Relaxed structures: Mg2Zn2S3Se

In Mg2Zn2S3Se, every Mg atom was replaced by Be or Cd. Each began in the structure of Mg2Zn2S3Se, and the atoms and the lattice relaxed within its symmetry.

Mg2Zn2S3Se (P3m1), relaxed in PBE (VASP):
{"group": "P3m1", "cell": {"a": 3.992, "c": 13.019}, "sites": [["Mg", "1b", "1/3", "2/3", 0.5006], ["Mg", "1c", "2/3", "1/3", 0.2481], ["S", "1b", "1/3", "2/3", 0.1854], ["S", "1b", "1/3", "2/3", 0.6905], ["S", "1c", "2/3", "1/3", 0.4373], ["Se", "1a", 0, 0, 0.9374], ["Zn", "1a", 0, 0, 0.7463], ["Zn", "1b", "1/3", "2/3", 0.0043]]}

Mg2Zn2S3Se (P3m1), relaxed in PBEsol (Quantum ESPRESSO):
{"group": "P3m1", "cell": {"a": 3.938, "c": 12.87}, "sites": [["Mg", "1b", "1/3", "2/3", 0.5022], ["Mg", "1c", "2/3", "1/3", 0.2475], ["S", "1b", "1/3", "2/3", 0.1831], ["S", "1b", "1/3", "2/3", 0.6927], ["S", "1c", "2/3", "1/3", 0.4373], ["Se", "1a", 0, 0, 0.9371], ["Zn", "1a", 0, 0, 0.7471], ["Zn", "1b", "1/3", "2/3", 0.003]]}

Be2Zn2S3Se (P3m1), relaxed in PBE (VASP):
{"group": "P3m1", "cell": {"a": 3.698, "c": 12.226}, "sites": [["Be", "1b", "1/3", "2/3", 0.4895], ["Be", "1c", "2/3", "1/3", 0.2646], ["S", "1b", "1/3", "2/3", 0.2115], ["S", "1b", "1/3", "2/3", 0.6604], ["S", "1c", "2/3", "1/3", 0.4373], ["Se", "1a", 0, 0, 0.9331], ["Zn", "1a", 0, 0, 0.7326], ["Zn", "1b", "1/3", "2/3", 0.021]]}

Cd2Zn2S3Se (P3m1), relaxed in PBE (VASP):
{"group": "P3m1", "cell": {"a": 4.066, "c": 13.389}, "sites": [["Cd", "1b", "1/3", "2/3", 0.508], ["Cd", "1c", "2/3", "1/3", 0.2453], ["S", "1b", "1/3", "2/3", 0.174], ["S", "1b", "1/3", "2/3", 0.6996], ["S", "1c", "2/3", "1/3", 0.4361], ["Se", "1a", 0, 0, 0.937], ["Zn", "1a", 0, 0, 0.7514], ["Zn", "1b", "1/3", "2/3", 0.9987]]}

Cd2Zn2S3Se (P3m1), held on the lattice of Mg2Zn2S3Se, relaxed in PBE (VASP):
{"group": "P3m1", "cell": {"a": 3.992, "c": 13.019}, "sites": [["Cd", "1b", "1/3", "2/3", 0.5087], ["Cd", "1c", "2/3", "1/3", 0.2452], ["S", "1b", "1/3", "2/3", 0.1739], ["S", "1b", "1/3", "2/3", 0.701], ["S", "1c", "2/3", "1/3", 0.4367], ["Se", "1a", 0, 0, 0.937], ["Zn", "1a", 0, 0, 0.75], ["Zn", "1b", "1/3", "2/3", 0.9975]]}
